Relaxed structures: Ga2NP

In Ga2NP, every Ga atom was replaced by Al or In. Each began in the structure of Ga2NP, and the atoms and the lattice relaxed within its symmetry.

Al2NP (P3m1), relaxed in PBE (VASP):
{"group": "P3m1", "cell": {"a": 3.498, "c": 17.283}, "sites": [["Al", "1a", 0, 0, 0.2014], ["Al", "1a", 0, 0, 0.4753], ["Al", "1a", 0, 0, 0.8102], ["Al", "1c", "2/3", "1/3", 0.0056], ["Al", "1c", "2/3", "1/3", 0.3393], ["Al", "1c", "2/3", "1/3", 0.672], ["N", "1a", 0, 0, 0.3119], ["N", "1c", "2/3", "1/3", 0.4482], ["N", "1c", "2/3", "1/3", 0.7825], ["P", "1a", 0, 0, 0.613], ["P", "1a", 0, 0, 0.9478], ["P", "1c", "2/3", "1/3", 0.1427]]}

In2NP (P3m1), relaxed in PBE (VASP):
{"group": "P3m1", "cell": {"a": 3.882, "c": 19.257}, "sites": [["In", "1a", 0, 0, 0.1941], ["In", "1a", 0, 0, 0.48], ["In", "1a", 0, 0, 0.8153], ["In", "1c", "2/3", "1/3", 0.0055], ["In", "1c", "2/3", "1/3", 0.3373], ["In", "1c", "2/3", "1/3", 0.6712], ["N", "1a", 0, 0, 0.308], ["N", "1c", "2/3", "1/3", 0.4506], ["N", "1c", "2/3", "1/3", 0.785], ["P", "1a", 0, 0, 0.615], ["P", "1a", 0, 0, 0.95], ["P", "1c", "2/3", "1/3", 0.138]]}

Al2NP (P3m1), held on the lattice of Ga2NP, relaxed in PBE (VASP):
{"group": "P3m1", "cell": {"a": 3.558, "c": 17.635}, "sites": [["Al", "1a", 0, 0, 0.201], ["Al", "1a", 0, 0, 0.4759], ["Al", "1a", 0, 0, 0.8108], ["Al", "1c", "2/3", "1/3", 0.0056], ["Al", "1c", "2/3", "1/3", 0.3395], ["Al", "1c", "2/3", "1/3", 0.6718], ["N", "1a", 0, 0, 0.3108], ["N", "1c", "2/3", "1/3", 0.4474], ["N", "1c", "2/3", "1/3", 0.7816], ["P", "1a", 0, 0, 0.6138], ["P", "1a", 0, 0, 0.9486], ["P", "1c", "2/3", "1/3", 0.1432]]}
